Computed properties of RbNa2As (R-3m)

The starting structure is a calculated one from the Alexandria database (agm001992636).

Structure relaxed by HSE06 in the program VASP. Also run on that structure: r2SCAN+D3(BJ) (GPAW). Relaxed separately: r2SCAN (VASP) and the machine-learned potential SevenNet-0.

Computing times, on virtual CPUs of a shared Intel Xeon server
Method | k-points | One run
HSE06 (VASP) | 5×5×5 | not given
r2SCAN (VASP) | 7×7×7 | not given
r2SCAN+D3(BJ) (GPAW) | 7×7×7 | 4.6 min on 2 CPUs
CAM-B3LYP (VASP) | 4×4×4 | not given
SevenNet-0 | n/a | under 1 s on 1 CPU
One run is the wall time to compute the 4-atom cell from scratch, at fixed geometry with those k-points, plus any analysis of its bands, orbitals and charges, which differs between methods. Semilocal runs correct the energies, forces and stresses of HSE06 (VASP) for a coarse k-mesh, and a single run's time leaves them out.

The crystal is trigonal (R-3m). Its primitive cell in extended XYZ format, in Å:
4
Lattice="-5.0281 0 0 2.5141 -4.3545 0 2.5141 1.4515 5.7312" pbc="T T T"
Na 0 0 3.499
Na 0 -2.903 2.232
As 2.514 -1.452 2.866
Rb 0 0 0

Property | Method and value
Band gap (eV) | HSE06 gives 0.53, r2SCAN gives 0.46, r2SCAN+D3(BJ) gives 0.42
Formation energy (eV/atom) | HSE06 gives −0.394, r2SCAN gives −0.480, SevenNet-0 gives −0.334
Volume per atom (Å³) | HSE06 gives 31.37, r2SCAN gives 30.89, SevenNet-0 gives 33.12
Bulk modulus (GPa) | SevenNet-0 gives 15
Harmonic-mean electron mass (m_e) | r2SCAN gives 0.109
Harmonic-mean hole mass (m_e) | r2SCAN gives 0.29
Shear modulus (GPa) | SevenNet-0 gives 9
Debye temperature from elasticity (K) | SevenNet-0 gives 192
Highest TO phonon at Γ (cm⁻¹) | SevenNet-0 gives 184

In HSE06 the valence edge is mainly As p; the conduction edge is mainly As s, Na s and Rb s. CAM-B3LYP typically makes a semiconductor's gap 2.5 eV too wide. The hybrid CAM-B3LYP in the program VASP disagrees on the band gap, giving 2.80 eV. All-electron AM05 in the program Elk disagrees on the band gap, giving 0.00 eV.

At 0 K, PBEsol in the program VASP finds no imaginary vibration at the zone centre.